Trigonal Sc2RuBiO6 from first principles

Sc2RuBiO6 was modelled from Sc2TiBiO6 (R3; itself made from BiFeO3 by substitution) by replacing Ti by Ru.

How was it computed?
The geometry is from PBEsol (VASP, 520 eV cutoff) under symmetry constraints. Values from the machine-learned potential MACE-MPA-0 follow a separate relaxation.

Computing times, on virtual CPUs of a shared server
Method | k-points | One run
PBEsol (VASP) | 7×7×7 | 2.4 min on 4 CPUs
MACE-MPA-0 | n/a | under 1 s on 1 CPU
One run is the wall time to compute the 10-atom cell from scratch, at fixed geometry with those k-points, plus any analysis of its bands, orbitals and charges, which differs between methods.

The density of states is a broadened average over interpolated bands, and can be 20% or more from the value at the Fermi level itself. PBEsol often misses the gap of magnetic compounds like this one. The spins were started parallel, and another order may lie lower.

Where are the atoms?
The crystal is trigonal (R3). Its primitive cell in extended XYZ format, in Å:
10
Lattice="4.1796 -2.9206 2.7118 0.437 -5.7586 0 4.1796 -2.9206 -2.7118" pbc="T T T"
O 2.384 -6.358 -0.956
O 4.045 -5.098 2.16
O 5.365 -4.097 -1.204
O 4.258 -8.099 0.851
O 6.639 -6.293 0.874
O 5.464 -7.184 -1.725
Sc 1.983 -2.615 0
Sc 6.239 -8.227 0
Ru 0.194 -0.256 0
Bi 4.366 -5.758 0

What does the calculation predict?
Property | PBEsol | MACE-MPA-0
Formation energy (eV/atom) | −2.235 | n/a
Spin moment per atom (μB) | 0.10 | n/a
Volume per atom (Å³) | 12.36 | 12.85
Bulk modulus (GPa) | n/a | 138
Density of states at E_F (states/eV per atom) | 0.46 | n/a

It has no band gap in PBEsol, and the states at the Fermi level are mainly Ru d.

What is known of its stability?
At 0 K, MACE-MPA-0 finds no imaginary vibration in a supercell of 80 atoms.